Relaxed structures: PtCu

In PtCu, every Pt atom was replaced by Al or Ni. Each began in the structure of PtCu, and the atoms and the lattice relaxed within its symmetry.

PtCu (R-3m), relaxed in PBE (VASP):
{"group": "R-3m", "cell": {"a": 2.721, "c": 26.248}, "sites": [["Cu", "6c", 0, 0, 0.3712], ["Pt", "6c", 0, 0, 0.1199]]}

AlCu (R-3m), relaxed in PBE (VASP):
{"group": "R-3m", "cell": {"a": 2.787, "c": 24.987}, "sites": [["Al", "6c", 0, 0, 0.1203], ["Cu", "6c", 0, 0, 0.3735]]}

NiCu (R-3m), spin-polarized, relaxed in PBE (VASP):
{"group": "R-3m", "cell": {"a": 2.522, "c": 24.801}, "sites": [["Cu", "6c", 0, 0, 0.3761], ["Ni", "6c", 0, 0, 0.1263]]}

AlCu (R-3m), held on the lattice of PtCu, relaxed in PBE (VASP):
{"group": "R-3m", "cell": {"a": 2.721, "c": 26.247}, "sites": [["Al", "6c", 0, 0, 0.1198], ["Cu", "6c", 0, 0, 0.3729]]}
